Relaxed structures: Ba3Mg4Au4

One point defect at a time was put into Ba3Mg4Au4: Ba vacancy (14-fold site); Au vacancy (next to 3 Ba and 6 Mg); B interstitial. The perfect cell has 33 atoms. Its lattice was held, and the atoms relaxed.

Ba3Mg4Au4 (Immm), relaxed in PBEsol:
{"group": "Immm", "cell": {"a": 4.416, "b": 8.368, "c": 15.57}, "sites": [["Au", "4h", 0, 0.2102, 0.5], ["Au", "4i", 0, 0, 0.2245], ["Ba", "2a", 0, 0, 0], ["Ba", "4j", 0, 0.5, 0.1169], ["Mg", "8l", 0, 0.3099, 0.3214]]}

A neutral Ba vacancy (14-fold site) in Ba3Mg4Au4 (Immm), 33-atom cell, relaxed in r2SCAN:
{"group": "Immm", "cell": {"a": 8.512, "b": 13.346, "c": 15.794}, "sites": [["Au", "4f", 0.2197, 0, 0.5], ["Au", "4i", 0, 0, 0.2308], ["Au", "8l", 0, 0.3321, 0.2248], ["Au", "8n", 0.2208, 0.3358, 0.5], ["Ba", "4g", 0, 0.3294, 0], ["Ba", "4j", 0, 0.5, 0.3849], ["Ba", "8l", 0, 0.1689, 0.3843], ["Mg", "8m", 0.1866, 0.5, 0.1799], ["Mg", "16o", 0.1856, 0.1637, 0.1791]]}

A neutral Ba vacancy (14-fold site) in Ba3Mg4Au4 (Immm), 33-atom cell, relaxed in PBEsol:
{"group": "Immm", "cell": {"a": 8.368, "b": 13.248, "c": 15.57}, "sites": [["Au", "4f", 0.2153, 0, 0.5], ["Au", "4i", 0, 0, 0.2294], ["Au", "8l", 0, 0.3322, 0.225], ["Au", "8n", 0.2117, 0.3334, 0.5], ["Ba", "4g", 0, 0.3299, 0], ["Ba", "4j", 0, 0.5, 0.3846], ["Ba", "8l", 0, 0.1676, 0.3837], ["Mg", "8m", 0.1883, 0.5, 0.1785], ["Mg", "16o", 0.1879, 0.1642, 0.1773]]}

A neutral Au vacancy (next to 3 Ba and 6 Mg) in Ba3Mg4Au4 (Immm), 33-atom cell, relaxed in r2SCAN:
{"group": "Imm2", "cell": {"a": 8.512, "b": 13.346, "c": 15.794}, "sites": [["Au", "2a", 0, 0, 0.2247], ["Au", "4c", 0.216, 0, 0.5018], ["Au", "4d", 0, 0.3312, 0.7745], ["Au", "4d", 0, 0.3325, 0.2258], ["Au", "8e", 0.2165, 0.3331, 0.5], ["Ba", "2a", 0, 0, 0.9981], ["Ba", "2b", 0, 0.5, 0.3836], ["Ba", "2b", 0, 0.5, 0.6162], ["Ba", "4d", 0, 0.1643, 0.3856], ["Ba", "4d", 0, 0.1653, 0.6192], ["Ba", "4d", 0, 0.3329, 0.9974], ["Mg", "4c", 0.1778, 0.5, 0.1761], ["Mg", "4c", 0.1867, 0.5, 0.8188], ["Mg", "8e", 0.1876, 0.1664, 0.18], ["Mg", "8e", 0.1934, 0.1696, 0.8209]]}

A neutral Au vacancy (next to 3 Ba and 6 Mg) in Ba3Mg4Au4 (Immm), 33-atom cell, relaxed in PBEsol:
{"group": "Imm2", "cell": {"a": 8.368, "b": 13.248, "c": 15.57}, "sites": [["Au", "2a", 0, 0, 0.7754], ["Au", "4c", 0.2102, 0, 0.4991], ["Au", "4d", 0, 0.3309, 0.225], ["Au", "4d", 0, 0.3331, 0.7749], ["Au", "8e", 0.2105, 0.3333, 0.4998], ["Ba", "2a", 0, 0, 0.9998], ["Ba", "2b", 0, 0.5, 0.383], ["Ba", "2b", 0, 0.5, 0.6167], ["Ba", "4d", 0, 0.1653, 0.3813], ["Ba", "4d", 0, 0.1655, 0.6155], ["Ba", "4d", 0, 0.3328, 0.0023], ["Mg", "4c", 0.181, 0.5, 0.8254], ["Mg", "4c", 0.1887, 0.5, 0.1792], ["Mg", "8e", 0.1902, 0.1668, 0.8212], ["Mg", "8e", 0.1931, 0.1674, 0.1777]]}

A neutral B interstitial in Ba3Mg4Au4 (Immm), 33-atom cell, relaxed in r2SCAN:
34
Lattice="0 -8.512 0 6.6728 -4.256 7.8968 -6.6728 -4.256 7.8968" pbc="T T T"
Ba 0 -4.203 1.81
Mg -2.164 -6.864 2.877
Mg 2.164 -6.864 2.877
Mg -2.2 -1.581 2.884
Mg 2.2 -1.581 2.884
Au 0 -8.493 3.593
Au -2.217 -4.228 4.385
Au 2.217 -4.228 4.385
Mg 0 -5.831 5.043
Mg 0 -11.153 5.053
Mg -4.327 -5.949 5.13
Mg 4.327 -5.949 5.13
Ba -2.15 -8.507 6.144
Ba 2.15 -8.507 6.144
Ba -2.223 -12.742 7.912
Ba 2.223 -12.742 7.912
Au 0 -10.347 7.936
Au -4.41 -6.676 7.948
Au 4.41 -6.676 7.948
Au -4.394 -10.284 7.994
Au 4.394 -10.284 7.994
Au 0 -6.618 7.953
Ba -2.178 -8.466 9.86
Ba 2.178 -8.466 9.86
Mg 0 -14.217 10.704
Mg 0 -11.222 10.704
Au -2.325 -12.695 11.433
Au 2.325 -12.695 11.433
Au 0 -9.086 12.392
B 0 -7.037 12.606
Mg -2.285 -15.364 13.047
Mg 2.285 -15.364 13.047
Ba 0 -12.801 13.927
Ba 0 -16.965 15.772

A neutral B interstitial in Ba3Mg4Au4 (Immm), 33-atom cell, relaxed in PBEsol:
34
Lattice="0 -8.368 0 6.6239 -4.184 7.785 -6.6239 -4.184 7.785" pbc="T T T"
Ba 0 -4.143 1.797
Mg -2.158 -6.739 2.807
Mg 2.158 -6.739 2.807
Mg -2.189 -1.582 2.81
Mg 2.189 -1.582 2.81
Au 0 -8.353 3.519
Au -2.2 -4.157 4.317
Au 2.2 -4.157 4.317
Mg 0 -10.95 5.006
Mg 0 -5.742 5.004
Mg -4.329 -10.891 5.091
Mg 4.329 -10.891 5.091
Mg -4.296 -5.845 5.069
Mg 4.296 -5.845 5.069
Ba -2.127 -8.349 6.032
Ba 2.127 -8.349 6.032
Ba -2.207 -12.54 7.804
Ba 2.207 -12.54 7.804
Au 0 -10.142 7.802
Au -4.378 -6.617 7.832
Au 4.378 -6.617 7.832
Au -4.351 -10.049 7.871
Au 4.351 -10.049 7.871
Au 0 -6.554 7.85
Ba -2.165 -8.35 9.699
Ba 2.165 -8.35 9.699
Mg 0 -11.046 10.518
Mg 0 -14.037 10.584
Au -2.298 -12.501 11.275
Au 2.298 -12.501 11.275
Au 0 -8.881 12.18
B 0 -6.872 12.604
Ba 0 -12.543 13.748
Ba 0 -16.663 15.554
